Relaxed structures: InAlP2

In InAlP2, a fraction x of the Al atoms was replaced by Ga. Every composition used one cell of 8 atoms with 2 of these sites, and the atoms and the lattice relaxed.

InAlP2 (Pmn21), relaxed in PBEsol (VASP):
{"group": "Pmn2_1", "cell": {"a": 4.005, "b": 8.023, "c": 5.662}, "sites": [["Al", "2a", 0, 0.1177, 0.9987], ["In", "2a", 0, 0.6345, 0.9999], ["P", "2a", 0, 0.3633, 0.7702], ["P", "2a", 0, 0.8895, 0.7311]]}

In2AlGaP4 (Pm), relaxed in PBEsol (VASP):
{"group": "Pm", "cell": {"a": 5.656, "b": 3.997, "c": 8.022, "beta": 90.05}, "sites": [["Al", "1a", 0.0014, 0, 0.8829], ["Ga", "1b", 0.502, 0.5, 0.1176], ["In", "1a", 0.0004, 0, 0.365], ["In", "1b", 0.5001, 0.5, 0.6341], ["P", "1a", 0.2288, 0, 0.637], ["P", "1a", 0.2691, 0, 0.1109], ["P", "1b", 0.7298, 0.5, 0.3629], ["P", "1b", 0.7685, 0.5, 0.8897]]}
